Relaxed structures: In8P3Sb5

In In8P3Sb5, one In atom in 24 (site 5 of 8) was replaced by Si or Zn. All runs used one cell of 48 atoms, in which the atoms and the lattice relaxed.

In8P3Sb5 (Cm), relaxed in r2SCAN:
{"group": "Cm", "cell": {"a": 7.728, "b": 4.463, "c": 29.374, "beta": 95.02}, "sites": [["In", "2a", 0.0004, 0, 0.001], ["In", "2a", 0.1194, 0, 0.3582], ["In", "2a", 0.1297, 0.5, 0.8891], ["In", "2a", 0.2487, 0.5, 0.2461], ["In", "2a", 0.252, 0, 0.756], ["In", "2a", 0.3744, 0.5, 0.6233], ["In", "2a", 0.3778, 0, 0.1336], ["In", "2a", 0.4969, 0, 0.4906], ["P", "2a", 0.0903, 0, 0.2709], ["P", "2a", 0.2195, 0.5, 0.1583], ["P", "2a", 0.4712, 0.5, 0.9135], ["Sb", "2a", 0.0973, 0.5, 0.7918], ["Sb", "2a", 0.2198, 0, 0.6594], ["Sb", "2a", 0.3423, 0.5, 0.5269], ["Sb", "2a", 0.3456, 0, 0.0367], ["Sb", "2a", 0.4648, 0, 0.3945]]}

In8P3Sb5 (Cm), relaxed in PBEsol:
{"group": "Cm", "cell": {"a": 7.685, "b": 4.438, "c": 29.202, "beta": 95.02}, "sites": [["In", "2a", 0.0005, 0, 0.0015], ["In", "2a", 0.119, 0, 0.3571], ["In", "2a", 0.1299, 0.5, 0.8899], ["In", "2a", 0.2486, 0.5, 0.2458], ["In", "2a", 0.2521, 0, 0.7562], ["In", "2a", 0.3744, 0.5, 0.6231], ["In", "2a", 0.3782, 0, 0.1346], ["In", "2a", 0.4967, 0, 0.49], ["P", "2a", 0.0901, 0, 0.27], ["P", "2a", 0.2193, 0.5, 0.1578], ["P", "2a", 0.4713, 0.5, 0.9137], ["Sb", "2a", 0.0974, 0.5, 0.7923], ["Sb", "2a", 0.2199, 0, 0.6596], ["Sb", "2a", 0.3423, 0.5, 0.5268], ["Sb", "2a", 0.3458, 0, 0.0374], ["Sb", "2a", 0.4647, 0, 0.394]]}

In8P3Sb5 (Cm), relaxed in r2SCAN+D3(BJ):
{"group": "Cm", "cell": {"a": 7.686, "b": 4.44, "c": 29.232, "beta": 95.01}, "sites": [["In", "2a", 0.0003, 0, 0.001], ["In", "2a", 0.1193, 0, 0.3581], ["In", "2a", 0.1297, 0.5, 0.8892], ["In", "2a", 0.2487, 0.5, 0.2461], ["In", "2a", 0.2519, 0, 0.756], ["In", "2a", 0.3744, 0.5, 0.6233], ["In", "2a", 0.3779, 0, 0.1337], ["In", "2a", 0.4968, 0, 0.4906], ["P", "2a", 0.0903, 0, 0.2707], ["P", "2a", 0.2194, 0.5, 0.1583], ["P", "2a", 0.4711, 0.5, 0.9134], ["Sb", "2a", 0.0973, 0.5, 0.792], ["Sb", "2a", 0.2199, 0, 0.6595], ["Sb", "2a", 0.3424, 0.5, 0.5269], ["Sb", "2a", 0.3456, 0, 0.0369], ["Sb", "2a", 0.4649, 0, 0.3945]]}

Si substituting for In (site 5 of 8) in In8P3Sb5 (Cm), 1 in 24, relaxed in r2SCAN:
48
Lattice="6.6994 -3.8674 -0.0007 6.6998 3.8681 -0.0015 2.2284 1.2864 29.0406" pbc="T T T"
P 4.468 -0.002 2.532
P 8.933 0 2.531
P 13.399 0.002 2.531
In 6.7 -1.289 3.213
In 4.467 2.578 3.195
In 8.933 2.579 3.194
Sb 6.7 -1.289 6.087
Sb 4.466 2.578 6.058
Sb 8.933 2.578 6.057
In 2.242 1.284 7.097
In 6.7 1.299 7.096
In 11.157 1.284 7.094
Sb 2.263 1.271 9.944
Sb 6.699 1.324 9.943
Sb 11.134 1.271 9.941
In 4.508 -0.026 10.973
In 8.889 -0.025 10.973
In 13.398 0.05 10.972
Sb 4.591 -0.076 13.833
Sb 8.802 -0.075 13.833
Sb 13.396 0.147 13.832
Si 6.697 -1.29 14.776
In 4.464 2.577 14.825
In 8.93 2.578 14.824
Sb 6.694 -1.292 17.398
Sb 4.462 2.577 17.605
Sb 8.928 2.577 17.604
In 8.909 -2.569 18.605
In 6.695 1.266 18.605
In 11.18 1.298 18.605
P 8.908 -2.568 21.141
P 6.695 1.264 21.141
P 11.182 1.299 21.141
In 4.454 0.003 21.859
In 8.936 0.003 21.859
In 6.696 3.857 21.859
P 4.457 0.001 24.422
P 8.934 0.001 24.422
P 6.695 3.86 24.421
In 6.695 -1.291 25.109
In 4.463 2.576 25.122
In 8.929 2.577 25.122
Sb 6.694 -1.293 27.951
Sb 4.463 2.575 27.961
Sb 8.928 2.577 27.96
In 8.927 -2.578 29.001
In 6.697 1.283 29.001
In 11.161 1.287 29

Si substituting for In (site 5 of 8) in In8P3Sb5 (Cm), 1 in 24, relaxed in PBEsol:
48
Lattice="6.6598 -3.8445 -0.0011 6.6603 3.8453 -0.0022 2.213 1.2775 28.8852" pbc="T T T"
P 4.441 -0.001 2.52
P 8.879 0.001 2.519
P 13.319 0.003 2.518
In 6.66 -1.281 3.192
In 4.44 2.563 3.171
In 8.879 2.564 3.17
Sb 6.659 -1.281 6.048
Sb 4.439 2.563 6.016
Sb 8.878 2.564 6.015
In 2.229 1.276 7.058
In 6.659 1.293 7.057
In 11.09 1.277 7.054
Sb 2.252 1.261 9.885
Sb 6.658 1.32 9.884
Sb 11.064 1.261 9.881
In 4.484 -0.028 10.915
In 8.832 -0.027 10.914
In 13.318 0.053 10.913
Sb 4.561 -0.075 13.756
Sb 8.752 -0.074 13.754
Sb 13.316 0.142 13.753
Si 6.656 -1.284 14.698
In 4.437 2.561 14.746
In 8.876 2.561 14.745
Sb 6.653 -1.286 17.308
Sb 4.435 2.56 17.513
Sb 8.875 2.56 17.512
In 8.854 -2.555 18.511
In 6.655 1.255 18.511
In 11.114 1.29 18.511
P 8.854 -2.555 21.037
P 6.655 1.254 21.037
P 11.115 1.29 21.037
In 4.426 0.002 21.742
In 8.884 0.002 21.742
In 6.655 3.831 21.741
P 4.429 0 24.296
P 8.88 0 24.296
P 6.655 3.835 24.295
In 6.654 -1.285 24.969
In 4.435 2.56 24.985
In 8.875 2.561 24.984
Sb 6.651 -1.286 27.796
Sb 4.435 2.559 27.807
Sb 8.873 2.562 27.806
In 8.871 -2.563 28.847
In 6.656 1.275 28.847
In 11.093 1.279 28.846

Si substituting for In (site 5 of 8) in In8P3Sb5 (Cm), 1 in 24, relaxed in r2SCAN+D3(BJ):
48
Lattice="6.665 -3.8477 -0.0007 6.6653 3.8482 -0.0015 2.2169 1.2797 28.8918" pbc="T T T"
P 4.445 -0.001 2.522
P 8.886 0 2.522
P 13.329 0.003 2.521
In 6.665 -1.282 3.195
In 4.443 2.565 3.175
In 8.886 2.566 3.175
Sb 4.443 2.565 6.022
Sb 8.886 2.566 6.022
Sb 6.665 -1.282 6.053
In 2.23 1.277 7.06
In 6.665 1.294 7.06
In 11.099 1.278 7.057
Sb 2.252 1.264 9.891
Sb 6.664 1.318 9.89
Sb 11.076 1.264 9.888
In 4.485 -0.026 10.918
In 8.843 -0.025 10.918
In 13.329 0.049 10.917
Sb 4.567 -0.075 13.761
Sb 8.758 -0.074 13.76
Sb 13.327 0.145 13.759
Si 6.662 -1.284 14.7
In 4.441 2.564 14.747
In 8.884 2.564 14.746
Sb 6.66 -1.286 17.308
Sb 4.44 2.563 17.514
Sb 8.883 2.563 17.513
In 8.863 -2.556 18.513
In 6.661 1.257 18.513
In 11.124 1.292 18.513
P 8.862 -2.556 21.038
P 6.661 1.256 21.038
P 11.126 1.292 21.038
In 4.431 0.003 21.747
In 8.892 0.003 21.747
In 6.661 3.835 21.747
P 4.434 0.001 24.3
P 8.888 0.001 24.3
P 6.661 3.839 24.299
In 6.661 -1.285 24.977
In 4.44 2.563 24.992
In 8.883 2.563 24.991
Sb 6.659 -1.286 27.805
Sb 4.44 2.562 27.815
Sb 8.882 2.565 27.815
In 8.88 -2.564 28.853
In 6.663 1.277 28.853
In 11.104 1.28 28.853

Si substituting for In (site 5 of 8) in In8P3Sb5 (Cm), 1 in 24, relaxed in HSE06:
48
Lattice="6.6781 -3.8571 0.0004 6.6768 3.8548 0.0009 2.2282 1.2867 29.1147" pbc="T T T"
P 4.453 -0.001 2.533
P 8.903 -0.002 2.534
P 13.355 -0.001 2.534
In 6.677 -1.287 3.24
In 4.451 2.57 3.225
In 8.903 2.569 3.226
Sb 6.678 -1.286 6.1
Sb 4.452 2.57 6.077
Sb 8.903 2.57 6.077
In 2.233 1.281 7.121
In 6.677 1.292 7.121
In 11.121 1.279 7.121
Sb 2.256 1.268 9.961
Sb 6.678 1.318 9.961
Sb 11.1 1.267 9.962
In 4.492 -0.024 10.997
In 8.862 -0.025 10.997
In 13.355 0.045 10.998
Sb 4.583 -0.073 13.854
Sb 8.776 -0.075 13.854
Sb 13.357 0.148 13.854
Si 6.678 -1.286 14.812
In 4.452 2.571 14.858
In 8.904 2.57 14.858
Sb 6.68 -1.285 17.443
Sb 4.454 2.571 17.642
Sb 8.905 2.571 17.642
In 8.887 -2.56 18.646
In 6.679 1.264 18.646
In 11.15 1.296 18.647
P 8.889 -2.561 21.187
P 6.68 1.266 21.187
P 11.148 1.295 21.187
In 4.448 0.004 21.922
In 8.911 0.003 21.923
In 6.679 3.85 21.922
P 4.45 0.003 24.483
P 8.91 0.003 24.484
P 6.679 3.852 24.484
In 6.679 -1.285 25.197
In 4.453 2.571 25.207
In 8.905 2.571 25.207
Sb 6.68 -1.285 28.031
Sb 4.455 2.571 28.037
Sb 8.906 2.572 28.037
In 8.905 -2.568 29.084
In 6.681 1.284 29.084
In 11.131 1.285 29.084

Zn substituting for In (site 5 of 8) in In8P3Sb5 (Cm), 1 in 24, relaxed in r2SCAN:
48
Lattice="6.6461 -3.8401 -0.0009 6.6436 3.8356 -0.0018 2.2087 1.2752 29.302" pbc="T T T"
P 4.431 -0.002 2.542
P 8.859 -0.003 2.542
P 13.29 -0.004 2.541
In 6.645 -1.282 3.279
In 4.428 2.557 3.272
In 8.858 2.555 3.271
Sb 6.645 -1.281 6.123
Sb 4.429 2.557 6.114
Sb 8.859 2.556 6.113
In 2.217 1.276 7.215
In 6.643 1.28 7.214
In 11.07 1.273 7.213
Sb 2.217 1.277 10.022
Sb 6.644 1.28 10.021
Sb 11.071 1.274 10.02
In 4.431 -0.003 11.142
In 8.856 -0.005 11.141
In 13.289 -0.002 11.14
Sb 4.557 -0.077 13.939
Sb 8.73 -0.078 13.937
Sb 13.288 0.143 13.937
Zn 6.643 -1.283 14.923
In 4.426 2.556 14.853
In 8.856 2.554 14.852
Sb 6.641 -1.284 17.563
Sb 4.425 2.554 17.693
Sb 8.854 2.553 17.692
In 8.818 -2.543 18.76
In 6.639 1.231 18.76
In 11.106 1.294 18.76
P 8.852 -2.562 21.322
P 6.64 1.27 21.322
P 11.073 1.275 21.321
In 4.424 -0.004 22.052
In 8.855 -0.006 22.051
In 6.638 3.832 22.051
P 4.423 -0.004 24.629
P 8.856 -0.005 24.628
P 6.638 3.831 24.628
In 6.64 -1.285 25.351
In 4.424 2.554 25.354
In 8.853 2.552 25.353
Sb 6.639 -1.285 28.197
Sb 4.424 2.554 28.199
Sb 8.854 2.553 28.198
In 8.853 -2.565 29.29
In 6.638 1.272 29.29
In 11.067 1.271 29.289

Zn substituting for In (site 5 of 8) in In8P3Sb5 (Cm), 1 in 24, relaxed in PBEsol:
48
Lattice="6.6055 -3.8152 -0.0008 6.6041 3.8127 -0.0015 2.1962 1.2684 29.1557" pbc="T T T"
P 4.404 -0.001 2.533
P 8.806 -0.002 2.532
P 13.209 -0.001 2.532
In 6.605 -1.273 3.261
In 4.402 2.542 3.253
In 8.805 2.541 3.252
Sb 6.605 -1.273 6.089
Sb 4.402 2.542 6.078
Sb 8.806 2.541 6.077
In 2.205 1.268 7.181
In 6.604 1.274 7.18
In 11.003 1.266 7.179
Sb 2.202 1.269 9.972
Sb 6.604 1.271 9.972
Sb 11.006 1.268 9.971
In 4.403 -0.002 11.093
In 8.805 -0.003 11.091
In 6.603 3.813 11.092
Sb 4.538 -0.081 13.875
Sb 8.669 -0.082 13.873
Sb 13.208 0.153 13.873
In 4.4 2.54 14.776
In 8.803 2.539 14.775
Zn 6.603 -1.274 14.864
Sb 6.601 -1.275 17.475
Sb 4.399 2.54 17.599
Sb 8.802 2.539 17.598
In 8.767 -2.526 18.67
In 6.6 1.227 18.67
In 11.039 1.287 18.669
P 8.799 -2.544 21.219
P 6.6 1.264 21.219
P 11.007 1.269 21.218
In 4.398 -0.003 21.938
In 8.803 -0.003 21.937
In 6.599 3.81 21.937
P 4.397 -0.002 24.504
P 8.803 -0.003 24.503
P 6.6 3.809 24.503
In 6.6 -1.275 25.218
In 4.398 2.54 25.221
In 8.801 2.539 25.221
Sb 6.599 -1.275 28.049
Sb 4.399 2.539 28.051
Sb 8.801 2.54 28.051
In 8.801 -2.545 29.147
In 6.6 1.267 29.147
In 11.002 1.267 29.146

Zn substituting for In (site 5 of 8) in In8P3Sb5 (Cm), 1 in 24, relaxed in r2SCAN+D3(BJ):
48
Lattice="6.6105 -3.8186 -0.0007 6.6088 3.8156 -0.0014 2.1983 1.2692 29.1597" pbc="T T T"
P 4.407 -0.002 2.532
P 8.812 -0.002 2.531
P 13.219 -0.002 2.531
In 6.61 -1.274 3.261
In 4.405 2.543 3.253
In 8.812 2.543 3.253
Sb 6.61 -1.274 6.089
Sb 4.406 2.543 6.08
Sb 8.812 2.543 6.079
In 2.206 1.269 7.18
In 6.608 1.274 7.18
In 11.011 1.267 7.179
Sb 2.205 1.27 9.972
Sb 6.609 1.273 9.972
Sb 11.013 1.268 9.971
In 4.407 -0.003 11.091
In 8.81 -0.004 11.09
In 13.218 -0.002 11.09
Sb 4.535 -0.077 13.873
Sb 8.681 -0.078 13.872
Sb 13.218 0.146 13.872
In 4.404 2.542 14.782
In 8.81 2.541 14.781
Zn 6.608 -1.275 14.856
Sb 6.606 -1.276 17.477
Sb 4.402 2.542 17.606
Sb 8.809 2.541 17.605
In 8.772 -2.528 18.672
In 6.605 1.225 18.672
In 11.049 1.289 18.671
P 8.806 -2.547 21.222
P 6.606 1.265 21.222
P 11.016 1.27 21.222
In 4.401 -0.003 21.944
In 8.81 -0.004 21.943
In 6.605 3.812 21.943
P 4.401 -0.003 24.511
P 8.81 -0.003 24.51
P 6.605 3.812 24.51
In 6.606 -1.276 25.225
In 4.402 2.541 25.228
In 8.808 2.54 25.228
Sb 6.605 -1.277 28.055
Sb 4.402 2.541 28.058
Sb 8.808 2.541 28.057
In 8.807 -2.549 29.148
In 6.605 1.267 29.148
In 11.01 1.266 29.147

Zn substituting for In (site 5 of 8) in In8P3Sb5 (Cm), 1 in 24, relaxed in HSE06:
48
Lattice="6.6482 -3.8409 -0.001 6.646 3.837 -0.002 2.2086 1.2752 29.1154" pbc="T T T"
P 4.436 0.001 2.531
P 8.867 0 2.53
P 6.65 3.84 2.53
In 6.651 -1.279 3.286
In 4.434 2.56 3.28
In 8.866 2.559 3.279
Sb 6.647 -1.282 6.104
Sb 4.43 2.558 6.095
Sb 8.861 2.556 6.094
In 2.217 1.276 7.147
In 6.645 1.28 7.146
In 11.073 1.274 7.145
Sb 6.646 1.279 9.95
Sb 11.077 1.276 9.949
Sb 2.216 1.278 9.951
In 4.431 -0.003 11.033
In 8.86 -0.004 11.031
In 13.293 -0.003 11.03
Sb 4.549 -0.073 13.822
Sb 8.739 -0.074 13.82
Sb 13.291 0.134 13.82
Zn 6.644 -1.284 14.836
In 4.427 2.556 14.758
In 8.859 2.554 14.757
Sb 6.643 -1.284 17.465
Sb 4.426 2.556 17.577
Sb 8.857 2.554 17.576
In 8.824 -2.546 18.62
In 6.641 1.236 18.62
In 11.107 1.293 18.619
P 8.854 -2.565 21.183
P 6.639 1.271 21.183
P 11.073 1.273 21.182
In 4.423 -0.006 21.915
In 8.855 -0.007 21.914
In 6.638 3.832 21.914
P 4.424 -0.005 24.485
P 8.857 -0.006 24.484
P 6.639 3.832 24.484
In 6.641 -1.286 25.226
In 4.424 2.554 25.229
In 8.855 2.553 25.228
Sb 6.639 -1.286 28.043
Sb 4.423 2.553 28.044
Sb 8.854 2.553 28.043
In 8.854 -2.566 29.085
In 6.638 1.272 29.085
In 11.069 1.271 29.084
